Relaxed structures: Al2BP3

The B and Al atoms of Al2BP3 were arranged in different patterns on the sites that they share. All patterns used one cell of 12 atoms with 6 of these sites, and the atoms and the lattice relaxed.

Al2BP3 (C2221), C2 order, relaxed in PBEsol (Quantum ESPRESSO):
{"group": "C222_1", "cell": {"a": 5.231, "b": 15.244, "c": 5.124}, "sites": [["Al", "4b", 0, 0.083, 0.25], ["Al", "4b", 0, 0.2542, 0.75], ["B", "4b", 0, 0.4255, 0.25], ["P", "4a", 0.204, 0.5, 0.5], ["P", "8c", 0.2212, 0.3437, 0.0443]]}

Al2BP3 (C222), relaxed in PBEsol (Quantum ESPRESSO):
{"group": "C222", "cell": {"a": 5.112, "b": 15.345, "c": 5.245}, "sites": [["Al", "2b", 0, 0.5, 0], ["Al", "2d", 0, 0, 0.5], ["Al", "4h", 0, 0.3277, 0.5], ["B", "4g", 0, 0.1727, 0], ["P", "4k", 0.25, 0.25, 0.1995], ["P", "8l", 0.2205, 0.0948, 0.7707]]}
